Relaxed structures: In3Ga3PSb5

A uniaxial stress strained In3Ga3PSb5 along [001]. Positive strain is tensile. Indices refer to the conventional cell of the ordered crystal (Pm). The atoms and the rest of the lattice relaxed, so that the only stress is the imposed one.

In3Ga3PSb5 (Pm), relaxed in PBEsol (VASP):
{"group": "Pm", "cell": {"a": 7.605, "b": 4.388, "c": 10.772, "beta": 90.09}, "sites": [["Ga", "1a", 0.0005, 0, 0.9997], ["Ga", "1b", 0.4997, 0.5, 0.9953], ["Ga", "1b", 0.8334, 0.5, 0.6748], ["In", "1a", 0.3329, 0, 0.6508], ["In", "1a", 0.65, 0, 0.3386], ["In", "1b", 0.1817, 0.5, 0.339], ["P", "1a", 0.3314, 0, 0.4138], ["Sb", "1a", 0.6652, 0, 0.0764], ["Sb", "1a", 0.9938, 0, 0.7535], ["Sb", "1b", 0.169, 0.5, 0.0771], ["Sb", "1b", 0.5073, 0.5, 0.7504], ["Sb", "1b", 0.8351, 0.5, 0.4306]]}

In3Ga3PSb5 (Pm), +0.8% uniaxial strain along [001], relaxed in r2SCAN (VASP):
{"group": "Pm", "cell": {"a": 7.621, "b": 4.401, "c": 10.901, "beta": 90.07}, "sites": [["Ga", "1a", 0.0011, 0, 0.9987], ["Ga", "1b", 0.5005, 0.5, 0.9946], ["Ga", "1b", 0.8333, 0.5, 0.6752], ["In", "1a", 0.3331, 0, 0.6504], ["In", "1a", 0.6503, 0, 0.3383], ["In", "1b", 0.1807, 0.5, 0.3386], ["P", "1a", 0.3313, 0, 0.4142], ["Sb", "1a", 0.6656, 0, 0.0766], ["Sb", "1a", 0.9936, 0, 0.7538], ["Sb", "1b", 0.1693, 0.5, 0.0771], ["Sb", "1b", 0.507, 0.5, 0.7507], ["Sb", "1b", 0.8343, 0.5, 0.4319]]}

In3Ga3PSb5 (Pm), +0.8% uniaxial strain along [001], relaxed in PBEsol (VASP):
{"group": "Pm", "cell": {"a": 7.591, "b": 4.381, "c": 10.858, "beta": 90.09}, "sites": [["Ga", "1a", 0.0007, 0, 0.999], ["Ga", "1b", 0.4996, 0.5, 0.995], ["Ga", "1b", 0.8332, 0.5, 0.6747], ["In", "1a", 0.3332, 0, 0.65], ["In", "1a", 0.6503, 0, 0.3379], ["In", "1b", 0.1813, 0.5, 0.3388], ["P", "1a", 0.3316, 0, 0.4141], ["Sb", "1a", 0.6653, 0, 0.0767], ["Sb", "1a", 0.9942, 0, 0.7538], ["Sb", "1b", 0.1688, 0.5, 0.0777], ["Sb", "1b", 0.507, 0.5, 0.751], ["Sb", "1b", 0.8348, 0.5, 0.4315]]}

In3Ga3PSb5 (Pm), +1.6% uniaxial strain along [001], relaxed in r2SCAN (VASP):
{"group": "Pm", "cell": {"a": 7.615, "b": 4.393, "c": 10.988, "beta": 90.06}, "sites": [["Ga", "1a", 0.001, 0, 0.9984], ["Ga", "1b", 0.5001, 0.5, 0.9942], ["Ga", "1b", 0.8332, 0.5, 0.6748], ["In", "1a", 0.3333, 0, 0.6496], ["In", "1a", 0.6504, 0, 0.3376], ["In", "1b", 0.1805, 0.5, 0.3384], ["P", "1a", 0.3315, 0, 0.4145], ["Sb", "1a", 0.6655, 0, 0.0768], ["Sb", "1a", 0.9941, 0, 0.7541], ["Sb", "1b", 0.1692, 0.5, 0.0777], ["Sb", "1b", 0.5071, 0.5, 0.7513], ["Sb", "1b", 0.8342, 0.5, 0.4325]]}

In3Ga3PSb5 (Pm), +1.6% uniaxial strain along [001], relaxed in PBEsol (VASP):
{"group": "Pm", "cell": {"a": 7.577, "b": 4.374, "c": 10.945, "beta": 90.09}, "sites": [["Ga", "1a", 0.0008, 0, 0.9985], ["Ga", "1b", 0.4994, 0.5, 0.9945], ["Ga", "1b", 0.8332, 0.5, 0.6748], ["In", "1a", 0.3335, 0, 0.649], ["In", "1a", 0.6507, 0, 0.3373], ["In", "1b", 0.1808, 0.5, 0.3384], ["P", "1a", 0.3317, 0, 0.4143], ["Sb", "1a", 0.6653, 0, 0.077], ["Sb", "1a", 0.9947, 0, 0.7542], ["Sb", "1b", 0.1688, 0.5, 0.0782], ["Sb", "1b", 0.5066, 0.5, 0.7514], ["Sb", "1b", 0.8346, 0.5, 0.4324]]}

In3Ga3PSb5 (Pm), +2.4% uniaxial strain along [001], relaxed in r2SCAN (VASP):
{"group": "Pm", "cell": {"a": 7.605, "b": 4.387, "c": 11.074, "beta": 90.06}, "sites": [["Ga", "1a", 0.0012, 0, 0.9979], ["Ga", "1b", 0.5001, 0.5, 0.9941], ["Ga", "1b", 0.833, 0.5, 0.6744], ["In", "1a", 0.3333, 0, 0.649], ["In", "1a", 0.6505, 0, 0.3371], ["In", "1b", 0.1802, 0.5, 0.3382], ["P", "1a", 0.3316, 0, 0.4149], ["Sb", "1a", 0.6657, 0, 0.0771], ["Sb", "1a", 0.9943, 0, 0.7544], ["Sb", "1b", 0.1692, 0.5, 0.0781], ["Sb", "1b", 0.5068, 0.5, 0.7518], ["Sb", "1b", 0.834, 0.5, 0.433]]}

In3Ga3PSb5 (Pm), +2.4% uniaxial strain along [001], relaxed in PBEsol (VASP):
{"group": "Pm", "cell": {"a": 7.564, "b": 4.367, "c": 11.031, "beta": 90.09}, "sites": [["Ga", "1a", 0.0009, 0, 0.9979], ["Ga", "1b", 0.4993, 0.5, 0.9942], ["Ga", "1b", 0.8331, 0.5, 0.6747], ["In", "1a", 0.3337, 0, 0.6483], ["In", "1a", 0.651, 0, 0.3368], ["In", "1b", 0.1805, 0.5, 0.3381], ["P", "1a", 0.3318, 0, 0.4145], ["Sb", "1a", 0.6653, 0, 0.0772], ["Sb", "1a", 0.9951, 0, 0.7545], ["Sb", "1b", 0.1687, 0.5, 0.0786], ["Sb", "1b", 0.5063, 0.5, 0.752], ["Sb", "1b", 0.8344, 0.5, 0.4332]]}

In3Ga3PSb5 (Pm), +2.4% uniaxial strain along [001], other dimensions held, relaxed in r2SCAN (VASP):
{"group": "Pm", "cell": {"a": 7.634, "b": 4.409, "c": 11.074, "beta": 90.08}, "sites": [["Ga", "1a", 0.0011, 0, 0.9981], ["Ga", "1b", 0.5001, 0.5, 0.9942], ["Ga", "1b", 0.8329, 0.5, 0.6744], ["In", "1a", 0.3333, 0, 0.6495], ["In", "1a", 0.6505, 0, 0.3375], ["In", "1b", 0.1806, 0.5, 0.3384], ["P", "1a", 0.3318, 0, 0.4149], ["Sb", "1a", 0.6655, 0, 0.077], ["Sb", "1a", 0.994, 0, 0.7541], ["Sb", "1b", 0.1692, 0.5, 0.0779], ["Sb", "1b", 0.5069, 0.5, 0.7515], ["Sb", "1b", 0.8341, 0.5, 0.4326]]}

In3Ga3PSb5 (Pm), +2.4% uniaxial strain along [001], other dimensions held, relaxed in PBEsol (VASP):
{"group": "Pm", "cell": {"a": 7.605, "b": 4.388, "c": 11.031, "beta": 90.09}, "sites": [["Ga", "1a", 0.0006, 0, 0.9982], ["Ga", "1b", 0.4994, 0.5, 0.9943], ["Ga", "1b", 0.8332, 0.5, 0.6744], ["In", "1a", 0.3337, 0, 0.649], ["In", "1a", 0.6506, 0, 0.3373], ["In", "1b", 0.1808, 0.5, 0.3383], ["P", "1a", 0.3318, 0, 0.4146], ["Sb", "1a", 0.6652, 0, 0.0772], ["Sb", "1a", 0.9948, 0, 0.7542], ["Sb", "1b", 0.1688, 0.5, 0.0783], ["Sb", "1b", 0.5067, 0.5, 0.7515], ["Sb", "1b", 0.8344, 0.5, 0.4325]]}
